Ta3NbC2 (P3m1)

Ta3NbC2 was modelled from Ta3VC2 (P3m1; itself made from Ta2C by substitution) by replacing V by Nb.

The geometry is from r2SCAN (our DFT code, 500 eV cutoff) under symmetry constraints. Values from PBEsol (our DFT code) and the machine-learned potential PET-OMat-S follow a separate relaxation.

Computing times, on virtual CPUs of a shared Intel Xeon (Granite Rapids) server
Method | k-points | One run
r2SCAN (our DFT code) | 14×14×4 | 1.7 min on 1 CPU
r2SCAN (VASP) | 14×14×4 | not given
PBEsol (our DFT code) | 14×14×4 | 61 s on 1 CPU
MS2 (VASP) | 14×14×4 | not given
HSE03 (our DFT code) | 8×8×2 | 3 min on 1 CPU
PET-OMat-S | n/a | under 1 s on 1 CPU
One run is the wall time to compute the 6-atom cell from scratch, at fixed geometry with those k-points, plus any analysis of its bands, orbitals and charges, which differs between methods.

The formation energy's elemental references include diamond-cubic C.

Property | Method and value
Formation energy (eV/atom) | r2SCAN gives −0.705, PBEsol gives −0.638, PET-OMat-S gives −0.604
Volume per atom (Å³) | r2SCAN gives 13.88, PBEsol gives 13.66, PET-OMat-S gives 14.04
Bulk modulus (GPa) | PBEsol gives 262, PET-OMat-S gives 226
Shear modulus (GPa) | PBEsol gives 135, PET-OMat-S gives 107
Debye temperature from elasticity (K) | PBEsol gives 441, PET-OMat-S gives 396
Highest TO phonon at Γ (cm⁻¹) | PBEsol gives 661, PET-OMat-S gives 632

It has no band gap in r2SCAN.

At 0 K, PBEsol finds no imaginary vibration at the zone centre.

The crystal is trigonal (P3m1). Its primitive cell in fractional coordinates:
a, b, c = 3.116, 3.116, 9.906 Å; α, β, γ = 90°, 90°, 120°
C 0 0 0.0007
C 0 0 0.4983
Nb 0.3333 0.6667 0.6261
Ta 0.3333 0.6667 0.127
Ta 0.6667 0.3333 0.3734
Ta 0.6667 0.3333 0.8745

Ta has 3 C at 2.18 to 2.19 Å; Nb has 3 C at 2.20 Å.